Orthorhombic Ca4CoNi3O4 from first principles

This crystal was modelled from CaNiN (P42/mmc) by replacing N by O, then replacing 25% of the Ni by Co in an ordered pattern.

The geometry is from PBEsol (our DFT code, 420 eV cutoff) under symmetry constraints. Single-point runs followed with the hybrid HSE06 (our DFT code). Values from the machine-learned potential MACE-MPA-0 follow a separate relaxation.

Computing times, on virtual CPUs of a shared AMD EPYC server
Method | k-points | One run
PBEsol (our DFT code) | 7×7×7 | 1.9 min on 1 CPU
r2SCAN (VASP) | 7×7×7 | not given
HISS (our DFT code) | 4×4×4 | 3.5 min on 4 CPUs
HSE06 (our DFT code) | 7×7×7 | 2.6 min on 16 CPUs
MACE-MPA-0 | n/a | under 1 s on 1 CPU
PBEsol+DMFT (w2dynamics) | 8×8×8 | not given
One run is the wall time to compute the 12-atom cell from scratch, at fixed geometry with those k-points, plus any analysis of its bands, orbitals and charges, which differs between methods. DMFT's k-points and times are for primitive cells, which can have fewer atoms, and one run covers its bands and all the iterations of its loop.

HSE06 tends to make a metal's bands too wide and its moments too large, so a GGA is often nearer to measurement. Bulk Ca4CoNi3O4 was computed with parallel spins. At its relaxed geometry under PBEsol, the lower of two antiparallel starts ends within 15 meV per magnetic atom, so the true order is left open.

Property | Method and value
Formation energy (eV/atom) | PBEsol gives −1.452
Spin moment per atom (μB) | PBEsol gives 0.09, HSE06 gives 0.08
Volume per atom (Å³) | PBEsol gives 14.09, MACE-MPA-0 gives 16.09
Bulk modulus (GPa) | MACE-MPA-0 gives 83

It has no band gap in PBEsol, and the states at the Fermi level are mainly Co d and Ni d. It has none in HSE06 either. Dynamical mean-field theory (PBEsol+DMFT in w2dynamics; U = 8.1 eV and J = 0.88 eV on Co d; U = 8.9 eV and J = 0.93 eV on Ni d; a static U of 8 eV on O p) describes the paramagnet at 600 K. Such results depend on U and J, and a gap is typically 0.6 eV off. The paramagnet is an insulator, whose states are 77% Co and Ni d just below the gap and 29% just above. It has a gap of about 0.5 eV and unscreened d moments of up to 1.2 μB.

At 0 K, MACE-MPA-0 finds it unstable, with imaginary vibration in a supercell of 48 atoms (down to 43i cm⁻¹). Its PBEsol energy of mixing from CaNiO and CaCoO in the P42/mmc structure is +9 meV/atom.

The crystal is orthorhombic (Fmmm). Its primitive cell in POSCAR format:
Ca4CoNi3O4
1.0
-3.5415 3.6104 0
-3.5415 -3.6104 0
3.5415 0 6.6119
O Ca Co Ni
4 4 1 3
Direct
0.2495 0.7495 0
0.7505 0.2505 0
0 0 0.5
0.5 0.5 0.5
0.1259 0.1259 0.2518
0.6259 0.6259 0.2518
0.3741 0.3741 0.7482
0.8741 0.8741 0.7482
0 0.5 0
0.5 0 0
0.2493 0.7493 0.4985
0.7507 0.2507 0.5015